Relaxed structures: CsYS2

In CsYS2, every Cs atom was replaced by Rb or Tl. Each began in the structure of CsYS2, and the atoms and the lattice relaxed within its symmetry.

CsYS2 (R3m), relaxed in HSE06 (VASP):
{"group": "R3m", "cell": {"a": 4.074, "c": 24.286}, "sites": [["Cs", "3a", 0, 0, 0.9999], ["S", "3a", 0, 0, 0.2248], ["S", "3a", 0, 0, 0.4373], ["Y", "3a", 0, 0, 0.8312]]}

CsYS2 (R3m), relaxed in PBEsol (Quantum ESPRESSO):
{"group": "R3m", "cell": {"a": 4.023, "c": 23.968}, "sites": [["Cs", "3a", 0, 0, 0.0001], ["S", "3a", 0, 0, 0.5635], ["S", "3a", 0, 0, 0.7743], ["Y", "3a", 0, 0, 0.1688]]}

CsYS2 (R3m), relaxed in r2SCAN (VASP):
{"group": "R3m", "cell": {"a": 4.076, "c": 24.394}, "sites": [["Cs", "3a", 0, 0, 0.9999], ["S", "3a", 0, 0, 0.2249], ["S", "3a", 0, 0, 0.4373], ["Y", "3a", 0, 0, 0.8312]]}

CsYS2 (R3m), relaxed in LDA (VASP):
{"group": "R3m", "cell": {"a": 3.982, "c": 23.753}, "sites": [["Cs", "3a", 0, 0, 0.0002], ["S", "3a", 0, 0, 0.5638], ["S", "3a", 0, 0, 0.7739], ["Y", "3a", 0, 0, 0.1688]]}

CsYS2 (R3m), relaxed in OFR2 (VASP):
{"group": "R3m", "cell": {"a": 4.029, "c": 24.047}, "sites": [["Cs", "3a", 0, 0, 0.0001], ["S", "3a", 0, 0, 0.5634], ["S", "3a", 0, 0, 0.7744], ["Y", "3a", 0, 0, 0.1688]]}

CsYS2 (R3m), relaxed in rSCAN (VASP):
{"group": "R3m", "cell": {"a": 4.071, "c": 24.351}, "sites": [["Cs", "3a", 0, 0, 0.9999], ["S", "3a", 0, 0, 0.2249], ["S", "3a", 0, 0, 0.4373], ["Y", "3a", 0, 0, 0.8312]]}

RbYS2 (R3m), relaxed in HSE06 (VASP):
{"group": "R3m", "cell": {"a": 4.043, "c": 23.263}, "sites": [["Rb", "3a", 0, 0, 0.0001], ["S", "3a", 0, 0, 0.228], ["S", "3a", 0, 0, 0.4341], ["Y", "3a", 0, 0, 0.8311]]}

RbYS2 (R3m), relaxed in LDA (VASP):
{"group": "R3m", "cell": {"a": 3.96, "c": 22.682}, "sites": [["Rb", "3a", 0, 0, 0], ["S", "3a", 0, 0, 0.2294], ["S", "3a", 0, 0, 0.4327], ["Y", "3a", 0, 0, 0.8311]]}

RbYS2 (R3m), relaxed in OFR2 (VASP):
{"group": "R3m", "cell": {"a": 4.004, "c": 23.009}, "sites": [["Rb", "3a", 0, 0, 0.9999], ["S", "3a", 0, 0, 0.5667], ["S", "3a", 0, 0, 0.7711], ["Y", "3a", 0, 0, 0.1689]]}

RbYS2 (R3m), relaxed in rSCAN (VASP):
{"group": "R3m", "cell": {"a": 4.042, "c": 23.239}, "sites": [["Rb", "3a", 0, 0, 0.9999], ["S", "3a", 0, 0, 0.5662], ["S", "3a", 0, 0, 0.7717], ["Y", "3a", 0, 0, 0.1689]]}

TlYS2 (R3m), relaxed in HSE06 (VASP):
{"group": "R3m", "cell": {"a": 4.003, "c": 22.814}, "sites": [["S", "3a", 0, 0, 0.2289], ["S", "3a", 0, 0, 0.4317], ["Tl", "3a", 0, 0, 0.0014], ["Y", "3a", 0, 0, 0.8313]]}

TlYS2 (R3m), relaxed in PBEsol (Quantum ESPRESSO):
{"group": "R3m", "cell": {"a": 3.948, "c": 22.394}, "sites": [["S", "3a", 0, 0, 0.2308], ["S", "3a", 0, 0, 0.4306], ["Tl", "3a", 0, 0, 0.0006], ["Y", "3a", 0, 0, 0.8313]]}

TlYS2 (R3m), relaxed in r2SCAN (VASP):
{"group": "R3m", "cell": {"a": 4.003, "c": 22.793}, "sites": [["S", "3a", 0, 0, 0.5686], ["S", "3a", 0, 0, 0.7705], ["Tl", "3a", 0, 0, 0.9989], ["Y", "3a", 0, 0, 0.1687]]}

TlYS2 (R3m), relaxed in LDA (VASP):
{"group": "R3m", "cell": {"a": 3.906, "c": 22.136}, "sites": [["S", "3a", 0, 0, 0.2316], ["S", "3a", 0, 0, 0.43], ["Tl", "3a", 0, 0, 0.0003], ["Y", "3a", 0, 0, 0.8313]]}

TlYS2 (R3m), relaxed in OFR2 (VASP):
{"group": "R3m", "cell": {"a": 3.957, "c": 22.502}, "sites": [["S", "3a", 0, 0, 0.5691], ["S", "3a", 0, 0, 0.7695], ["Tl", "3a", 0, 0, 0.9993], ["Y", "3a", 0, 0, 0.1687]]}

TlYS2 (R3m), relaxed in rSCAN (VASP):
{"group": "R3m", "cell": {"a": 3.999, "c": 22.767}, "sites": [["S", "3a", 0, 0, 0.5686], ["S", "3a", 0, 0, 0.7706], ["Tl", "3a", 0, 0, 0.9988], ["Y", "3a", 0, 0, 0.1687]]}

TlYS2 (R3m), held on the lattice of CsYS2, relaxed in HSE06 (VASP):
{"group": "R3m", "cell": {"a": 4.074, "c": 24.286}, "sites": [["S", "3a", 0, 0, 0.2194], ["S", "3a", 0, 0, 0.4305], ["Tl", "3a", 0, 0, 0.0128], ["Y", "3a", 0, 0, 0.8306]]}

TlYS2 (R3m), held on the lattice of CsYS2, relaxed in PBEsol (Quantum ESPRESSO):
{"group": "R3m", "cell": {"a": 4.023, "c": 23.968}, "sites": [["S", "3a", 0, 0, 0.2215], ["S", "3a", 0, 0, 0.43], ["Tl", "3a", 0, 0, 0.0112], ["Y", "3a", 0, 0, 0.8307]]}

TlYS2 (R3m), held on the lattice of CsYS2, relaxed in r2SCAN (VASP):
{"group": "R3m", "cell": {"a": 4.076, "c": 24.393}, "sites": [["S", "3a", 0, 0, 0.5697], ["S", "3a", 0, 0, 0.7802], ["Tl", "3a", 0, 0, 0.9874], ["Y", "3a", 0, 0, 0.1694]]}

TlYS2 (R3m), held on the lattice of CsYS2, relaxed in LDA (VASP):
{"group": "R3m", "cell": {"a": 3.982, "c": 23.754}, "sites": [["S", "3a", 0, 0, 0.2226], ["S", "3a", 0, 0, 0.4297], ["Tl", "3a", 0, 0, 0.0102], ["Y", "3a", 0, 0, 0.8308]]}

TlYS2 (R3m), held on the lattice of CsYS2, relaxed in OFR2 (VASP):
{"group": "R3m", "cell": {"a": 4.029, "c": 24.048}, "sites": [["S", "3a", 0, 0, 0.2215], ["S", "3a", 0, 0, 0.4302], ["Tl", "3a", 0, 0, 0.011], ["Y", "3a", 0, 0, 0.8307]]}

TlYS2 (R3m), held on the lattice of CsYS2, relaxed in rSCAN (VASP):
{"group": "R3m", "cell": {"a": 4.07, "c": 24.351}, "sites": [["S", "3a", 0, 0, 0.2197], ["S", "3a", 0, 0, 0.4303], ["Tl", "3a", 0, 0, 0.0126], ["Y", "3a", 0, 0, 0.8306]]}
